Relaxed structures: W3Ge

One point defect at a time was put into W3Ge: Ge vacancy; W-on-Ge antisite; C interstitial. The perfect cell has 32 atoms. Its lattice was held, and the atoms relaxed.

A neutral Ge vacancy in W3Ge (Pm-3n), 32-atom cell, relaxed in r2SCAN:
{"group": "Im-3", "cell": {"a": 9.925}, "sites": [["Ge", "6b", 0, 0, 0.5], ["Ge", "8c", 0.25, 0.25, 0.25], ["W", "24g", 0, 0.124, 0.2435], ["W", "24g", 0, 0.3746, 0.2494]]}

A neutral Ge vacancy in W3Ge (Pm-3n), 32-atom cell, relaxed in PBEsol:
{"group": "Im-3", "cell": {"a": 9.892}, "sites": [["Ge", "6b", 0, 0, 0.5], ["Ge", "8c", 0.25, 0.25, 0.25], ["W", "24g", 0, 0.124, 0.2434], ["W", "24g", 0, 0.3746, 0.2493]]}

A neutral W-on-Ge antisite in W3Ge (Pm-3n), 32-atom cell, relaxed in r2SCAN:
{"group": "Im-3", "cell": {"a": 9.925}, "sites": [["Ge", "6b", 0, 0, 0.5], ["Ge", "8c", 0.25, 0.25, 0.25], ["W", "2a", 0, 0, 0], ["W", "24g", 0, 0.1247, 0.2522], ["W", "24g", 0, 0.3745, 0.2473]]}

A neutral W-on-Ge antisite in W3Ge (Pm-3n), 32-atom cell, relaxed in PBEsol:
{"group": "Im-3", "cell": {"a": 9.892}, "sites": [["Ge", "6b", 0, 0, 0.5], ["Ge", "8c", 0.25, 0.25, 0.25], ["W", "2a", 0, 0, 0], ["W", "24g", 0, 0.1248, 0.252], ["W", "24g", 0, 0.3746, 0.2475]]}

A neutral C interstitial in W3Ge (Pm-3n), 32-atom cell, relaxed in r2SCAN:
33
Lattice="4.9625 4.9625 4.9625 -4.9625 4.9625 -4.9625 -4.9625 -4.9625 4.9625" pbc="T T T"
Ge -2.496 2.516 -2.477
W -3.737 4.963 -2.486
Ge -2.496 7.409 -2.477
Ge -7.452 2.433 -2.4
W -4.944 2.466 -1.218
Ge -4.862 4.963 -0.117
Ge -9.835 0 0.026
W -7.41 1.247 0.036
W -2.437 3.727 0.018
Ge 0.012 4.963 0.05
W -2.437 6.198 0.018
Ge -5.01 0 0.052
W -2.605 1.29 0.252
W -4.995 2.52 1.26
W -0.024 2.453 1.257
W -0.024 7.472 1.257
W -6.21 0 2.517
W -1.27 0 2.517
W -3.697 4.963 2.495
W -1.234 4.963 2.49
W 1.264 4.963 2.499
W -3.76 0 2.583
Ge -2.489 2.53 2.563
W -4.982 -2.504 3.745
W -4.982 2.504 3.745
W 0.018 2.497 3.745
C 2.909 4.963 3.835
W -2.502 -1.243 4.932
W -2.502 1.243 4.932
W -2.448 3.715 4.999
W 2.357 3.673 5.214
W -0.033 2.443 6.222
W -1.152 0 7.099

A neutral C interstitial in W3Ge (Pm-3n), 32-atom cell, relaxed in PBEsol:
33
Lattice="4.9459 4.9459 4.9459 -4.9459 4.9459 -4.9459 -4.9459 -4.9459 4.9459" pbc="T T T"
Ge -2.488 2.5 -2.462
W -3.724 4.946 -2.482
Ge -2.488 7.392 -2.462
Ge -7.428 2.424 -2.391
W -4.929 2.459 -1.215
Ge -4.841 4.946 -0.123
Ge -9.816 0 0.025
Ge -4.99 0 0.049
W -7.388 1.242 0.039
W -2.429 3.715 0.017
Ge 0.011 4.946 0.05
W -2.429 6.176 0.017
W -2.596 1.285 0.254
W -0.024 2.449 1.253
W -4.982 2.509 1.255
W -0.024 7.443 1.253
W -6.191 0 2.505
W -1.266 0 2.511
W -3.68 4.946 2.489
W -1.227 4.946 2.483
W 1.267 4.946 2.501
W -3.749 0 2.576
Ge -2.482 2.522 2.555
W -4.967 -2.502 3.732
W -4.967 2.502 3.732
W 0.017 2.487 3.731
C 2.919 4.946 3.82
W -2.497 -1.24 4.914
W -2.497 1.24 4.914
W -2.443 3.704 4.985
W 2.349 3.661 5.2
W -0.036 2.436 6.2
W -1.143 0 7.06
